Crystal record: Hg3Sn2Se4Te (R3m)

This crystal was built from Pb3Sn2Se4Te (R3m; itself made from PbSe by substitution) by replacing Pb by Hg.

How was it computed?
r2SCAN: meta-GGA DFT (our DFT code), gave the structure
PBEsol: plane-wave DFT (our DFT code), relaxed for itself
PET-OMAD-S: machine-learned potential, relaxed for itself

Computing times, on virtual CPUs of a shared AMD EPYC server
Method | k-points | One run
r2SCAN (our DFT code) | 9×9×9 | 3.2 min on 2 CPUs
r2SCAN (VASP) | 9×9×9 | not given
PBEsol (our DFT code) | 9×9×9 | 3.9 min on 1 CPU
r2SCAN+rVV10 (our DFT code) | 9×9×9 | 1.8 min on 2 CPUs
HSE06 (our DFT code) | 5×5×5 | 51 s on 8 CPUs
HSE03 (our DFT code) | 9×9×9 | 2.7 min on 16 CPUs
PET-OMAD-S | n/a | under 1 s on 1 CPU
One run is the wall time to compute the 10-atom cell from scratch, at fixed geometry with those k-points, plus any analysis of its bands, orbitals and charges, which differs between methods.

A machine-learned potential finds that this structure, once disturbed, distorts and gains at least 60 meV per atom. The density of states is a broadened average over interpolated bands, and can be 20% or more from the value at the Fermi level itself.

Where are the atoms?
data_Hg3Sn2Se4Te
_symmetry_space_group_name_H-M 'R3m'
_symmetry_Int_Tables_number 160
_cell_length_a 4.204
_cell_length_b 4.204
_cell_length_c 50.781
_cell_angle_alpha 90
_cell_angle_beta 90
_cell_angle_gamma 120
loop_
_atom_site_label
_atom_site_fract_x
_atom_site_fract_y
_atom_site_fract_z
Se1 0 0 0.299
Se2 0 0 0.8994
Se3 0 0 0.4996
Se4 0 0 0.1023
Sn1 0 0 0.6005
Sn2 0 0 0.1977
Te1 0 0 0.7005
Hg1 0 0 0.0006
Hg2 0 0 0.7977
Hg3 0 0 0.4028

What is known of its stability?
At 0 K, PET-OMAD-S finds it unstable, with imaginary vibration at the zone centre (down to 25i cm⁻¹).

What does the calculation predict?
Method | Formation energy (eV/atom) | Volume per atom (Å³) | Density of states at E_F (states/eV per atom)
r2SCAN | −0.240 | 25.91 | 0.34
PBEsol | −0.249 | 24.95 | 0.35
PET-OMAD-S | −0.245 | 24.92 | n/a

It has no band gap in r2SCAN. It has none in HSE03 either. With 12×12×12 k-points in place of 9×9×9, r2SCAN gives a density of states at E_F of 0.30 states/eV per atom.